Computed properties of Hf2Li (I4/mmm)

Hf2Li was built from Hf2Ag (I4/mmm) by replacing Ag by Li.

How was it computed?
The geometry is from PBEsol (VASP, 520 eV cutoff) under symmetry constraints. Values from r2SCAN+SOC (our DFT code), the machine-learned potential MACE-MPA-0 and LDA (our DFT code) follow a separate relaxation.

Computing times, on virtual CPUs of a shared Intel Xeon (Granite Rapids) server
Method | k-points | One run
PBEsol (VASP) | 12×12×12 | not given
LDA (our DFT code) | 12×12×12 | 33 s on 1 CPU
r2SCAN+SOC (our DFT code) | 12×12×12 | 97 s on 16 CPUs
MACE-MPA-0 | n/a | under 1 s on 1 CPU
One run is the wall time to compute the 3-atom cell from scratch, at fixed geometry with those k-points, plus any analysis of its bands, orbitals and charges, which differs between methods.

The density of states is a broadened average over interpolated bands, and can be 20% or more from the value at the Fermi level itself.

What does the calculation predict?
Property | Method and value
Formation energy (eV/atom) | PBEsol gives 0.158, r2SCAN+SOC gives 0.168, MACE-MPA-0 gives 0.138, LDA gives 0.149
Volume per atom (Å³) | PBEsol gives 20.34, r2SCAN+SOC gives 20.74, MACE-MPA-0 gives 21.94, LDA gives 19.48
Bulk modulus (GPa) | PBEsol gives 47, MACE-MPA-0 gives 37
Density of states at E_F (states/eV per atom) | PBEsol gives 0.55, r2SCAN+SOC gives 0.53, LDA gives 0.56
Shear modulus (GPa) | PBEsol gives 30, MACE-MPA-0 gives 28
Debye temperature from elasticity (K) | PBEsol gives 212, MACE-MPA-0 gives 204
Highest phonon at Γ (cm⁻¹) | PBEsol gives 375, MACE-MPA-0 gives 274, LDA gives 382

It has no band gap in PBEsol, and the states at the Fermi level are mainly Hf d.

What is known of its stability?
At 0 K, PBEsol finds no imaginary vibration at the zone centre. In PBEsol it is unstable against its elements.

Where are the atoms?
data_Hf2Li
_symmetry_space_group_name_H-M 'I4/mmm'
_symmetry_Int_Tables_number 139
_cell_length_a 3.131
_cell_length_b 3.131
_cell_length_c 12.451
_cell_angle_alpha 90
_cell_angle_beta 90
_cell_angle_gamma 90
loop_
_atom_site_label
_atom_site_fract_x
_atom_site_fract_y
_atom_site_fract_z
Li1 0 0 0
Hf1 0 0 0.3293